Relaxed structures: Hf3S4Se2

Biaxial strain was applied to a sheet of Hf3S4Se2 in its plane. Positive strain is tensile. Only the atoms relaxed in the strained cells.

A sheet of Hf3S4Se2, relaxed in r2SCAN (VASP):
9
Lattice="-9.7318 -0.0007 0 0.6967 -3.6153 0 0 0 16.0634" pbc="T T F"
Se -4.836 -2.807 6.522
Se -8.361 -1.611 6.524
S -2.094 -0.404 6.729
Hf -2.762 -2.407 8.143
Hf -6.252 -1.205 8.126
Hf -0.022 -0.004 8.133
S -6.948 -3.214 9.504
S -0.681 -2.006 9.547
S -4.183 -0.806 9.534

A sheet of Hf3S4Se2, -1.5% biaxial strain in its plane, relaxed in r2SCAN (VASP):
9
Lattice="-9.584 -0.0001 0 0.6864 -3.5615 0 0 0 16.0634" pbc="T T F"
Se -4.762 -2.765 6.497
Se -8.236 -1.587 6.501
S -2.062 -0.397 6.706
Hf -2.721 -2.371 8.144
Hf -6.157 -1.187 8.121
Hf -0.02 -0.004 8.134
S -6.84 -3.165 9.529
S -0.671 -1.976 9.572
S -4.121 -0.794 9.558

A sheet of Hf3S4Se2, -1.5% biaxial strain in its plane, relaxed in PBE (GPAW):
9
Lattice="-9.6049 0 0 0.6879 -3.5695 0 0 0 16.0634" pbc="T T F"
Se -4.774 -2.771 6.472
Se -8.251 -1.59 6.475
S -2.068 -0.399 6.683
Hf -2.728 -2.377 8.144
Hf -6.171 -1.189 8.127
Hf -0.019 -0.004 8.135
S -6.856 -3.172 9.553
S -0.672 -1.981 9.592
S -4.129 -0.796 9.581

A sheet of Hf3S4Se2, -0.75% biaxial strain in its plane, relaxed in r2SCAN (VASP):
9
Lattice="-9.6569 -0.0001 0 0.6916 -3.5886 0 0 0 16.0634" pbc="T T F"
Se -4.799 -2.786 6.51
Se -8.297 -1.599 6.513
S -2.078 -0.4 6.717
Hf -2.741 -2.389 8.143
Hf -6.204 -1.196 8.124
Hf -0.021 -0.004 8.133
S -6.894 -3.189 9.517
S -4.151 -0.8 9.546
S -0.676 -1.991 9.559

A sheet of Hf3S4Se2, -0.75% biaxial strain in its plane, relaxed in PBE (GPAW):
9
Lattice="-9.678 0 0 0.6931 -3.5967 0 0 0 16.0634" pbc="T T F"
Se -4.811 -2.792 6.485
Se -8.313 -1.602 6.486
S -2.084 -0.402 6.695
Hf -2.748 -2.395 8.144
Hf -6.217 -1.198 8.129
Hf -0.019 -0.004 8.135
S -6.91 -3.197 9.54
S -0.677 -1.996 9.579
S -4.16 -0.802 9.569

A sheet of Hf3S4Se2, +0.75% biaxial strain in its plane, relaxed in r2SCAN (VASP):
9
Lattice="-9.8029 -0.0001 0 0.702 -3.6428 0 0 0 16.0634" pbc="T T F"
Se -4.873 -2.828 6.535
Se -8.422 -1.623 6.536
S -2.11 -0.407 6.741
Hf -2.781 -2.425 8.143
Hf -6.297 -1.213 8.128
Hf -0.022 -0.004 8.132
S -7 -3.238 9.492
S -0.686 -2.021 9.534
S -4.213 -0.812 9.522

A sheet of Hf3S4Se2, +0.75% biaxial strain in its plane, relaxed in PBE (GPAW):
9
Lattice="-9.8243 0 0 0.7036 -3.651 0 0 0 16.0634" pbc="T T F"
Se -4.885 -2.835 6.51
Se -8.437 -1.626 6.51
S -2.116 -0.408 6.72
Hf -2.789 -2.431 8.144
Hf -6.311 -1.216 8.134
Hf -0.022 -0.004 8.133
S -7.016 -3.245 9.515
S -4.221 -0.814 9.544
S -0.687 -2.026 9.553

A sheet of Hf3S4Se2, +1.5% biaxial strain in its plane, relaxed in r2SCAN (VASP):
9
Lattice="-9.8759 -0.0001 0 0.7073 -3.6699 0 0 0 16.0634" pbc="T T F"
Se -4.909 -2.849 6.548
Se -8.484 -1.635 6.548
S -2.125 -0.41 6.753
Hf -2.802 -2.443 8.143
Hf -6.344 -1.223 8.13
Hf -0.024 -0.005 8.131
S -7.052 -3.262 9.48
S -0.691 -2.036 9.521
S -4.243 -0.818 9.509

A sheet of Hf3S4Se2, +1.5% biaxial strain in its plane, relaxed in PBE (GPAW):
9
Lattice="-9.8974 0 0 0.7089 -3.6782 0 0 0 16.0634" pbc="T T F"
Se -4.922 -2.856 6.523
Se -8.499 -1.638 6.522
S -2.132 -0.411 6.732
Hf -2.809 -2.449 8.144
Hf -6.357 -1.225 8.136
Hf -0.023 -0.004 8.132
S -7.069 -3.27 9.502
S -0.692 -2.041 9.54
S -4.252 -0.819 9.531
